Relaxed structures: Sc2PTe2

Sheets with different numbers of (0001) layers were taken from layered Sc2PTe2, stacked as in the bulk. Indices refer to the conventional cell of the ordered crystal (R-3m). Each sheet stands free in vacuum, and its atoms and in-plane lattice relaxed.

Sc2PTe2 (R-3m), relaxed in rVV10:
{"group": "R-3m", "cell": {"a": 3.836, "c": 30.398}, "sites": [["P", "3a", 0, 0, 0], ["Sc", "6c", 0, 0, 0.3831], ["Te", "6c", 0, 0, 0.2203]]}

A sheet of Sc2PTe2 (R-3m), 1 layer, relaxed in r2SCAN+D3(BJ):
5
Lattice="3.7809 0 0 -1.8905 3.2744 0 0 0 19.8709" pbc="T T F"
Te 1.89 1.091 6.504
Sc 0 2.183 8.42
P 0 0 9.935
Sc 1.89 1.091 11.451
Te 0 2.183 13.367

A sheet of Sc2PTe2 (R-3m), 1 layer, relaxed in rVV10:
5
Lattice="3.8155 0 0 -1.9078 3.3043 0 0 0 19.8709" pbc="T T F"
Te 1.908 1.101 6.467
Sc 0 2.203 8.415
P 0 0 9.935
Sc 1.908 1.101 11.456
Te 0 2.203 13.404

A sheet of Sc2PTe2 (R-3m), 2 layers, relaxed in r2SCAN+D3(BJ):
10
Lattice="3.7861 0 0 -1.8931 3.2789 0 0 0 30.0029" pbc="T T F"
Te 1.893 1.093 6.522
Sc 0 2.186 8.441
P 0 0 9.947
Sc 1.893 1.093 11.465
Te 0 2.186 13.356
Te 0 0 16.647
Sc 1.893 1.093 18.538
P 0 2.186 20.056
Sc 0 0 21.562
Te 1.893 1.093 23.481

A sheet of Sc2PTe2 (R-3m), 2 layers, relaxed in rVV10:
10
Lattice="3.825 0 0 -1.9125 3.3126 0 0 0 30.0029" pbc="T T F"
Te 1.913 1.104 6.469
Sc 0 2.208 8.419
P 0 0 9.929
Sc 1.913 1.104 11.452
Te 0 2.208 13.377
Te 0 0 16.626
Sc 1.913 1.104 18.551
P 0 2.208 20.074
Sc 0 0 21.584
Te 1.913 1.104 23.534

A sheet of Sc2PTe2 (R-3m), 3 layers, relaxed in r2SCAN+D3(BJ):
15
Lattice="3.7904 0 0 -1.8952 3.2826 0 0 0 40.1349" pbc="T T F"
Te 1.895 1.094 6.567
Sc 0 2.188 8.483
P 0 0 9.989
Sc 1.895 1.094 11.505
Te 0 2.188 13.392
Te 0 0 16.668
Sc 1.895 1.094 18.559
P 0 2.188 20.067
Sc 0 0 21.576
Te 1.895 1.094 23.467
Te 0 2.188 26.743
Sc 0 0 28.63
P 1.895 1.094 30.146
Sc 0 2.188 31.652
Te 0 0 33.568

A sheet of Sc2PTe2 (R-3m), 3 layers, relaxed in rVV10:
15
Lattice="3.8321 0 0 -1.916 3.3187 0 0 0 40.1349" pbc="T T F"
Te 1.916 1.106 6.505
Sc 0 2.212 8.451
P 0 0 9.959
Sc 1.916 1.106 11.479
Te 0 2.212 13.398
Te 0 0 16.632
Sc 1.916 1.106 18.554
P 0 2.212 20.067
Sc 0 0 21.58
Te 1.916 1.106 23.503
Te 0 2.212 26.737
Sc 0 0 28.656
P 1.916 1.106 30.176
Sc 0 2.212 31.684
Te 0 0 33.63
